Relaxed structures: GaAl7P7As

The amount of Si in GaAl7P7As was varied, by putting it in place of one Al atom (site 5 of 7) in cells of 64, 32 and 16 atoms. In each cell the atoms and the lattice relaxed.

GaAl7P7As (Cm), relaxed in rev-vdW-DF2 (VASP):
{"group": "Cm", "cell": {"a": 25.572, "b": 3.901, "c": 6.753, "beta": 95.03}, "sites": [["Al", "2a", 0.001, 0, 0.007], ["Al", "2a", 0.0019, 0.5, 0.4936], ["Al", "2a", 0.1264, 0, 0.3756], ["Al", "2a", 0.2491, 0, 0.7512], ["Al", "2a", 0.2498, 0.5, 0.2485], ["Al", "2a", 0.3721, 0.5, 0.6237], ["Al", "2a", 0.375, 0, 0.1253], ["As", "2a", 0.4684, 0.5, 0.6565], ["Ga", "2a", 0.1246, 0.5, 0.8751], ["P", "2a", 0.0942, 0, 0.0338], ["P", "2a", 0.0951, 0.5, 0.5295], ["P", "2a", 0.2181, 0.5, 0.9063], ["P", "2a", 0.2196, 0, 0.4063], ["P", "2a", 0.3424, 0, 0.7829], ["P", "2a", 0.3433, 0.5, 0.279], ["P", "2a", 0.4688, 0, 0.1557]]}

GaAl7P7As (Cm), relaxed in r2SCAN+D3(BJ) (our DFT code):
{"group": "Cm", "cell": {"a": 25.395, "b": 3.874, "c": 6.706, "beta": 95.03}, "sites": [["Al", "2a", 0.001, 0, 0.0063], ["Al", "2a", 0.0017, 0.5, 0.4944], ["Al", "2a", 0.1263, 0, 0.3755], ["Al", "2a", 0.2491, 0, 0.7511], ["Al", "2a", 0.2498, 0.5, 0.2486], ["Al", "2a", 0.3723, 0.5, 0.6239], ["Al", "2a", 0.3751, 0, 0.1252], ["As", "2a", 0.4684, 0.5, 0.6565], ["Ga", "2a", 0.1247, 0.5, 0.8752], ["P", "2a", 0.0943, 0, 0.033], ["P", "2a", 0.095, 0.5, 0.5302], ["P", "2a", 0.218, 0.5, 0.9062], ["P", "2a", 0.2195, 0, 0.4063], ["P", "2a", 0.3425, 0, 0.7828], ["P", "2a", 0.3433, 0.5, 0.2791], ["P", "2a", 0.4689, 0, 0.1558]]}

Si substituting for Al (site 5 of 7) in GaAl7P7As (Cm), 3.57% Si, relaxed in r2SCAN (our DFT code):
64
Lattice="0.5872 -7.7806 -6.688 -0.5869 -7.7805 6.688 -12.7111 1.9453 -0.0079" pbc="T T T"
Al -12.098 -5.829 -6.646
Al -5.916 -7.784 -5.022
P -3.558 -7.783 -4.804
Al -9.117 -5.834 -4.172
P -6.764 -9.741 -3.982
P -6.754 -5.835 -3.959
Al -12.358 -7.782 -3.394
Al -12.356 -3.888 -3.398
P -10.007 -7.783 -3.151
P -10.005 -3.885 -3.151
Al -3.015 -11.696 -2.515
Al -3.011 -7.801 -2.495
Al -3.014 -3.87 -2.496
As -0.598 -11.664 -2.299
As -0.59 -7.779 -2.308
As -0.594 -3.893 -2.306
Al -6.24 -9.734 -1.671
Al -6.235 -1.934 -1.67
Al -6.244 -5.835 -1.643
P -3.879 -9.747 -1.473
P -3.876 -1.922 -1.472
P -3.852 -5.836 -1.382
Ga -9.476 -11.672 -0.845
Ga -9.483 -7.775 -0.838
Ga -9.476 -3.889 -0.841
Ga -9.479 -0.005 -0.833
P -7.118 -11.673 -0.632
P -7.119 -7.783 -0.636
P -7.114 -3.883 -0.636
P -7.119 -0.002 -0.624
Al -12.689 -9.732 0.039
Al -0.007 -7.795 0.034
Al -0.006 -3.876 0.036
P -10.327 -13.616 0.223
P -10.333 -9.725 0.214
P -10.356 -5.824 0.218
P -10.355 -1.957 0.221
Al -3.25 -13.617 0.846
Al -3.24 -9.74 0.815
Si -3.26 -5.835 0.832
Al -3.238 -1.93 0.816
P -0.884 -13.616 1.041
P -0.884 -9.733 1.041
P -0.974 -5.836 1.029
P -0.882 -1.938 1.042
Al -6.513 -7.759 1.646
Al -6.512 -3.91 1.647
Al -6.504 -11.668 1.661
P -4.112 -7.724 1.817
P -4.112 -3.946 1.817
P -4.146 -11.669 1.883
Al -9.707 -9.718 2.504
Al -9.732 -5.836 2.506
Al -9.715 -1.953 2.506
P -7.344 -9.711 2.706
P -7.374 -5.834 2.713
Al -12.951 -7.781 3.296
Al -12.982 -3.89 3.308
P -10.603 -7.782 3.542
P -10.625 -3.891 3.526
Al -3.599 -7.754 4.173
As -1.182 -7.786 4.392
Al -6.829 -5.838 5.024
P -4.47 -5.836 5.237

Si substituting for Al (site 5 of 7) in GaAl7P7As (Cm), 3.57% Si, relaxed in PBEsol (our DFT code):
64
Lattice="0.5865 -7.7655 -6.6784 -0.5861 -7.7658 6.6787 -12.6909 1.9418 -0.0076" pbc="T T T"
Al -12.074 -5.817 -6.633
Al -5.907 -7.769 -5.017
P -3.553 -7.769 -4.797
Al -9.096 -5.823 -4.165
P -6.747 -9.723 -3.976
P -6.737 -5.824 -3.951
Al -12.332 -7.767 -3.39
Al -12.331 -3.88 -3.395
P -9.985 -7.768 -3.145
P -9.983 -3.877 -3.145
Al -3.016 -11.675 -2.514
Al -3.01 -7.786 -2.491
Al -3.014 -3.863 -2.492
As -0.599 -11.64 -2.294
As -0.59 -7.763 -2.306
As -0.595 -3.886 -2.303
Al -6.233 -9.715 -1.666
Al -6.228 -1.93 -1.666
Al -6.234 -5.823 -1.637
P -3.877 -9.729 -1.469
P -3.873 -1.917 -1.469
P -3.848 -5.825 -1.378
Ga -9.465 -11.65 -0.845
Ga -9.473 -7.759 -0.836
Ga -9.463 -3.881 -0.839
Ga -9.468 -0.006 -0.831
P -7.113 -11.651 -0.631
P -7.115 -7.769 -0.635
P -7.108 -3.875 -0.635
P -7.114 -0.002 -0.623
Al -12.666 -9.713 0.042
Al -0.006 -7.779 0.036
Al -0.005 -3.87 0.038
P -10.306 -13.59 0.223
P -10.313 -9.707 0.214
P -10.338 -5.811 0.217
P -10.337 -1.954 0.221
Al -3.244 -13.591 0.845
Al -3.234 -9.721 0.814
Si -3.254 -5.824 0.83
Al -3.231 -1.927 0.815
P -0.883 -13.59 1.039
P -0.882 -9.714 1.04
P -0.974 -5.825 1.027
P -0.88 -1.934 1.04
Al -6.501 -7.742 1.641
Al -6.501 -3.904 1.643
Al -6.495 -11.646 1.656
P -4.106 -7.708 1.813
P -4.106 -3.94 1.812
P -4.14 -11.646 1.879
Al -9.686 -9.698 2.5
Al -9.715 -5.825 2.503
Al -9.694 -1.95 2.502
P -7.326 -9.692 2.702
P -7.36 -5.823 2.712
Al -12.926 -7.767 3.29
Al -12.961 -3.882 3.3
P -10.582 -7.768 3.54
P -10.606 -3.883 3.522
Al -3.598 -7.738 4.165
As -1.181 -7.773 4.388
Al -6.822 -5.827 5.019
P -4.467 -5.825 5.234

Si substituting for Al (site 5 of 7) in GaAl7P7As (Cm), 3.57% Si, relaxed in r2SCAN+D3(BJ) (our DFT code):
64
Lattice="0.5844 -7.7481 -6.6594 -0.5842 -7.748 6.6594 -12.6571 1.9372 -0.0084" pbc="T T T"
Al -12.046 -5.805 -6.618
Al -5.891 -7.751 -5.001
P -3.543 -7.751 -4.783
Al -9.077 -5.81 -4.154
P -6.734 -9.7 -3.966
P -6.724 -5.811 -3.942
Al -12.305 -7.749 -3.379
Al -12.303 -3.872 -3.384
P -9.964 -7.75 -3.138
P -9.961 -3.869 -3.138
Al -3.004 -11.647 -2.505
Al -2.999 -7.768 -2.485
Al -3.002 -3.854 -2.485
As -0.596 -11.615 -2.289
As -0.588 -7.746 -2.298
As -0.593 -3.877 -2.296
Al -6.214 -9.693 -1.663
Al -6.21 -1.926 -1.662
Al -6.217 -5.81 -1.636
P -3.864 -9.706 -1.466
P -3.86 -1.914 -1.466
P -3.836 -5.812 -1.376
Ga -9.438 -11.623 -0.842
Ga -9.444 -7.742 -0.834
Ga -9.436 -3.872 -0.837
Ga -9.44 -0.005 -0.829
P -7.089 -11.625 -0.63
P -7.09 -7.751 -0.634
P -7.085 -3.867 -0.633
P -7.09 -0.002 -0.622
Al -12.635 -9.691 0.038
Al -0.007 -7.762 0.034
Al -0.006 -3.86 0.036
P -10.283 -13.559 0.221
P -10.288 -9.685 0.213
P -10.312 -5.799 0.217
P -10.311 -1.949 0.22
Al -3.236 -13.56 0.842
Al -3.226 -9.7 0.812
Si -3.246 -5.811 0.828
Al -3.224 -1.922 0.813
P -0.881 -13.559 1.036
P -0.881 -9.692 1.036
P -0.97 -5.811 1.025
P -0.879 -1.93 1.037
Al -6.484 -7.727 1.639
Al -6.484 -3.894 1.64
Al -6.477 -11.62 1.653
P -4.094 -7.692 1.809
P -4.094 -3.929 1.808
P -4.128 -11.62 1.874
Al -9.664 -9.677 2.492
Al -9.69 -5.812 2.495
Al -9.672 -1.945 2.495
P -7.311 -9.671 2.694
P -7.341 -5.81 2.702
Al -12.895 -7.749 3.281
Al -12.927 -3.873 3.293
P -10.557 -7.75 3.527
P -10.579 -3.874 3.51
Al -3.585 -7.722 4.154
As -1.177 -7.754 4.373
Al -6.801 -5.814 5.003
P -4.451 -5.812 5.215

Si substituting for Al (site 5 of 7) in GaAl7P7As (Cm), 7.14% Si, relaxed in r2SCAN (our DFT code):
32
Lattice="0.5911 -3.8919 -6.703 -0.591 -3.8834 6.6981 -12.6626 1.9439 0.0053" pbc="T T T"
Al 0.584 -3.889 -6.661
P -3.499 -3.921 -4.844
Al -9.074 -1.947 -4.181
P -6.699 -1.948 -3.972
P -9.99 -3.886 -3.164
Al -3.001 -3.903 -2.51
As -0.59 -3.885 -2.308
Al -6.211 -5.83 -1.669
Al -6.206 -1.948 -1.65
P -3.858 -5.834 -1.457
P -3.826 -1.948 -1.416
Ga -9.467 -3.886 -0.838
Ga -9.434 -0.001 -0.832
P -7.1 -3.889 -0.628
P -7.077 -0.001 -0.622
Al -0.014 -3.891 0.037
P -10.308 -5.844 0.23
P -10.318 -1.932 0.227
Al -3.223 -5.83 0.821
Si -3.26 -1.94 0.834
P -0.877 -5.832 1.046
P -0.974 -1.944 1.033
Al -6.48 -3.873 1.657
Al -6.47 -0.01 1.665
P -4.094 -3.855 1.851
Al -9.693 -1.94 2.515
P -7.338 -1.94 2.724
Al -12.895 -3.888 3.311
Al -12.937 0.004 3.313
P -10.55 -3.889 3.554
Al -3.589 -3.871 4.19
As -1.176 -3.892 4.393

Si substituting for Al (site 5 of 7) in GaAl7P7As (Cm), 7.14% Si, relaxed in PBEsol (our DFT code):
32
Lattice="0.5899 -3.8873 -6.6903 -0.5898 -3.8737 6.6824 -12.6386 1.9404 0.0059" pbc="T T T"
Al 0.586 -3.885 -6.644
P -3.493 -3.92 -4.841
Al -9.044 -1.944 -4.172
P -6.672 -1.945 -3.962
P -9.966 -3.878 -3.159
Al -3.002 -3.9 -2.506
As -0.592 -3.878 -2.306
Al -6.207 -5.819 -1.665
Al -6.198 -1.946 -1.641
P -3.858 -5.826 -1.456
P -3.822 -1.946 -1.406
Ga -9.458 -3.879 -0.838
Ga -9.42 -0.001 -0.829
P -7.098 -3.883 -0.63
P -7.071 -0.001 -0.621
Al -0.014 -3.883 0.037
P -10.284 -5.834 0.23
P -10.298 -1.927 0.225
Al -3.218 -5.819 0.813
Si -3.249 -1.933 0.834
P -0.876 -5.822 1.041
P -0.972 -1.941 1.028
Al -6.468 -3.862 1.648
Al -6.458 -0.011 1.659
P -4.087 -3.842 1.839
Al -9.673 -1.935 2.508
P -7.322 -1.936 2.718
Al -12.863 -3.881 3.3
Al -12.908 0.006 3.302
P -10.523 -3.881 3.547
Al -3.585 -3.859 4.18
As -1.172 -3.885 4.382

Si substituting for Al (site 5 of 7) in GaAl7P7As (Cm), 7.14% Si, relaxed in r2SCAN+D3(BJ) (our DFT code):
32
Lattice="0.5876 -3.878 -6.6743 -0.5883 -3.8654 6.6669 -12.6045 1.9346 0.0051" pbc="T T T"
Al 0.581 -3.875 -6.632
P -3.483 -3.908 -4.826
Al -9.028 -1.94 -4.163
P -6.663 -1.941 -3.955
P -9.944 -3.871 -3.152
Al -2.99 -3.889 -2.5
As -0.589 -3.869 -2.3
Al -6.185 -5.806 -1.663
Al -6.178 -1.941 -1.642
P -3.842 -5.812 -1.453
P -3.809 -1.942 -1.408
Ga -9.427 -3.871 -0.836
Ga -9.392 -0.002 -0.828
P -7.071 -3.874 -0.628
P -7.046 -0.002 -0.62
Al -0.016 -3.874 0.035
P -10.26 -5.821 0.228
P -10.272 -1.924 0.225
Al -3.21 -5.806 0.814
Si -3.246 -1.93 0.831
P -0.874 -5.808 1.039
P -0.971 -1.936 1.027
Al -6.45 -3.856 1.647
Al -6.44 -0.011 1.657
P -4.075 -3.837 1.838
Al -9.647 -1.932 2.502
P -7.303 -1.932 2.71
Al -12.835 -3.873 3.294
Al -12.877 0.004 3.297
P -10.5 -3.873 3.536
Al -3.573 -3.853 4.17
As -1.17 -3.876 4.372

Si substituting for Al (site 5 of 7) in GaAl7P7As (Cm), 14.3% Si, relaxed in r2SCAN (our DFT code):
16
Lattice="0 3.8838 0 0.5908 0 -6.6731 -12.6241 -1.9419 0.0069" pbc="T T T"
Al 0.566 0 -6.635
P -9.706 1.942 -6.436
Si -2.65 1.942 -5.835
P -0.372 1.942 -5.647
Al -5.855 0 -5.024
P -3.459 0 -4.849
Al -9.046 1.942 -4.162
P -6.676 1.942 -3.952
Al -12.287 0 -3.378
P -9.944 0 -3.149
Al -2.979 0 -2.488
As -0.582 0 -2.302
Al -6.192 1.942 -1.634
P -3.82 1.942 -1.396
Ga -9.435 0 -0.83
P -7.073 0 -0.62

Si substituting for Al (site 5 of 7) in GaAl7P7As (Cm), 14.3% Si, relaxed in PBEsol (our DFT code):
16
Lattice="0 3.8795 0 0.5866 0 -6.6587 -12.5949 -1.9397 0.0014" pbc="T T T"
Al 0.561 0 -6.618
P -9.685 1.94 -6.425
Si -2.647 1.94 -5.824
P -0.376 1.94 -5.636
Al -5.843 0 -5.02
P -3.452 0 -4.845
Al -9.016 1.94 -4.155
P -6.65 1.94 -3.945
Al -12.255 0 -3.381
P -9.915 0 -3.146
Al -2.979 0 -2.484
As -0.581 0 -2.299
Al -6.184 1.94 -1.628
P -3.816 1.94 -1.391
Ga -9.424 0 -0.832
P -7.068 0 -0.624

Si substituting for Al (site 5 of 7) in GaAl7P7As (Cm), 14.3% Si, relaxed in rev-vdW-DF2 (VASP):
16
Lattice="0 3.8973 0 0.5958 0 -6.6979 -12.652 -1.9486 0.0138" pbc="T T T"
Al 0.57 0 -6.654
P -9.725 1.949 -6.448
Si -2.657 1.949 -5.856
P -0.368 1.949 -5.668
Al -5.865 0 -5.039
P -3.468 0 -4.861
Al -9.058 1.949 -4.171
P -6.683 1.949 -3.962
Al -12.308 0 -3.39
P -9.959 0 -3.161
Al -2.993 0 -2.496
As -0.581 0 -2.311
Al -6.206 1.949 -1.634
P -3.83 1.949 -1.402
Ga -9.46 0 -0.829
P -7.086 0 -0.618

Si substituting for Al (site 5 of 7) in GaAl7P7As (Cm), 14.3% Si, relaxed in r2SCAN+D3(BJ) (our DFT code):
16
Lattice="0 3.8675 0 0.5862 0 -6.6414 -12.5684 -1.9337 0.003" pbc="T T T"
Al 0.561 0 -6.603
P -9.666 1.934 -6.408
Si -2.641 1.934 -5.808
P -0.374 1.934 -5.62
Al -5.829 0 -5.003
P -3.444 0 -4.829
Al -9.004 1.934 -4.145
P -6.644 1.934 -3.935
Al -12.233 0 -3.366
P -9.899 0 -3.138
Al -2.968 0 -2.478
As -0.58 0 -2.292
Al -6.166 1.934 -1.627
P -3.805 1.934 -1.389
Ga -9.397 0 -0.829
P -7.045 0 -0.62
